Relaxed structures: GaAlAs2

In GaAlAs2, a fraction x of the As atoms was replaced by P. Every composition used one cell of 8 atoms with 4 of these sites, and the atoms and the lattice relaxed.

GaAlAs2 (Pmc21), relaxed in WC (SIESTA):
{"group": "Pmc2_1", "cell": {"a": 4.031, "b": 6.966, "c": 6.622}, "sites": [["Al", "2b", 0.5, 0.1669, 0.4996], ["As", "2a", 0, 0.3324, 0.3745], ["As", "2b", 0.5, 0.1669, 0.8738], ["Ga", "2a", 0, 0.3341, 0.0001]]}

Ga2Al2As3P (Pm), relaxed in PBEsol (VASP):
{"group": "Pm", "cell": {"a": 6.52, "b": 3.965, "c": 6.853, "beta": 90.03}, "sites": [["Al", "1b", 0.5106, 0.5, 0.8331], ["Al", "1b", 0.9951, 0.5, 0.1595], ["As", "1a", 0.3747, 0, 0.6699], ["As", "1a", 0.8731, 0, 0.3343], ["As", "1b", 0.3724, 0.5, 0.1644], ["Ga", "1a", 0.497, 0, 0.3343], ["Ga", "1a", 0.9971, 0, 0.6732], ["P", "1b", 0.876, 0.5, 0.8314]]}

Ga2Al2As3P (Pm), relaxed in LDA (GPAW):
{"group": "Pm", "cell": {"a": 6.482, "b": 3.943, "c": 6.81, "beta": 90.05}, "sites": [["Al", "1b", 0.5101, 0.5, 0.8332], ["Al", "1b", 0.9954, 0.5, 0.1599], ["As", "1a", 0.3753, 0, 0.6705], ["As", "1a", 0.8737, 0, 0.3334], ["As", "1b", 0.3719, 0.5, 0.1639], ["Ga", "1a", 0.4972, 0, 0.3341], ["Ga", "1a", 0.9975, 0, 0.6726], ["P", "1b", 0.8751, 0.5, 0.8325]]}

Ga2Al2As3P (Pm), relaxed in WC (SIESTA):
{"group": "Pm", "cell": {"a": 6.558, "b": 3.991, "c": 6.897, "beta": 90.04}, "sites": [["Al", "1b", 0.5105, 0.5, 0.8331], ["Al", "1b", 0.9953, 0.5, 0.1594], ["As", "1a", 0.3751, 0, 0.6705], ["As", "1a", 0.8737, 0, 0.3335], ["As", "1b", 0.3722, 0.5, 0.1639], ["Ga", "1a", 0.497, 0, 0.3343], ["Ga", "1a", 0.9969, 0, 0.6732], ["P", "1b", 0.8754, 0.5, 0.8321]]}

GaAlAsP (Pmc21), relaxed in PBEsol (VASP):
{"group": "Pmc2_1", "cell": {"a": 3.927, "b": 6.788, "c": 6.451}, "sites": [["Al", "2b", 0.5, 0.1744, 0.4929], ["As", "2b", 0.5, 0.169, 0.874], ["Ga", "2a", 0, 0.3409, 0.0069], ["P", "2a", 0, 0.3354, 0.3742]]}

GaAlAsP (Pmc21), relaxed in LDA (GPAW):
{"group": "Pmc2_1", "cell": {"a": 3.905, "b": 6.754, "c": 6.424}, "sites": [["Al", "2b", 0.5, 0.174, 0.4934], ["As", "2b", 0.5, 0.1679, 0.8732], ["Ga", "2a", 0, 0.3398, 0.0063], ["P", "2a", 0, 0.3342, 0.3751]]}

GaAlAsP (Pmc21), relaxed in WC (SIESTA):
{"group": "Pmc2_1", "cell": {"a": 3.95, "b": 6.831, "c": 6.492}, "sites": [["Al", "2b", 0.5, 0.1744, 0.4931], ["As", "2b", 0.5, 0.1684, 0.8736], ["Ga", "2a", 0, 0.3411, 0.0067], ["P", "2a", 0, 0.3346, 0.3746]]}

Ga2Al2AsP3 (Pm), relaxed in PBEsol (VASP):
{"group": "Pm", "cell": {"a": 6.39, "b": 3.889, "c": 6.722, "beta": 90.04}, "sites": [["Al", "1b", 0.5039, 0.5, 0.8259], ["Al", "1b", 0.9884, 0.5, 0.1667], ["As", "1b", 0.3723, 0.5, 0.1664], ["Ga", "1a", 0.0034, 0, 0.6661], ["Ga", "1a", 0.5039, 0, 0.3414], ["P", "1a", 0.3748, 0, 0.6678], ["P", "1a", 0.8734, 0, 0.3362], ["P", "1b", 0.876, 0.5, 0.8295]]}

Ga2Al2AsP3 (Pm), relaxed in LDA (GPAW):
{"group": "Pm", "cell": {"a": 6.367, "b": 3.871, "c": 6.693, "beta": 90.06}, "sites": [["Al", "1b", 0.5038, 0.5, 0.8263], ["Al", "1b", 0.9891, 0.5, 0.1668], ["As", "1b", 0.3715, 0.5, 0.1654], ["Ga", "1a", 0.0033, 0, 0.6665], ["Ga", "1a", 0.5034, 0, 0.3402], ["P", "1a", 0.3758, 0, 0.6689], ["P", "1a", 0.8744, 0, 0.3349], ["P", "1b", 0.8748, 0.5, 0.831]]}

Ga2Al2AsP3 (Pm), relaxed in WC (SIESTA):
{"group": "Pm", "cell": {"a": 6.43, "b": 3.912, "c": 6.763, "beta": 90.03}, "sites": [["Al", "1b", 0.5039, 0.5, 0.8258], ["Al", "1b", 0.9888, 0.5, 0.1667], ["As", "1b", 0.372, 0.5, 0.1659], ["Ga", "1a", 0.0031, 0, 0.6661], ["Ga", "1a", 0.5037, 0, 0.3415], ["P", "1a", 0.3752, 0, 0.6685], ["P", "1a", 0.8738, 0, 0.3353], ["P", "1b", 0.8754, 0.5, 0.8302]]}

GaAlP2 (Pmc21), relaxed in LDA (GPAW):
{"group": "Pmc2_1", "cell": {"a": 3.838, "b": 6.633, "c": 6.311}, "sites": [["Al", "2b", 0.5, 0.1667, 0.4995], ["Ga", "2a", 0, 0.3337, 0.0004], ["P", "2a", 0, 0.3322, 0.375], ["P", "2b", 0.5, 0.1664, 0.8731]]}

GaAlP2 (Pmc21), relaxed in WC (SIESTA):
{"group": "Pmc2_1", "cell": {"a": 3.874, "b": 6.696, "c": 6.37}, "sites": [["Al", "2b", 0.5, 0.1668, 0.4996], ["Ga", "2a", 0, 0.334, 0.0002], ["P", "2a", 0, 0.3327, 0.3743], ["P", "2b", 0.5, 0.1671, 0.8739]]}
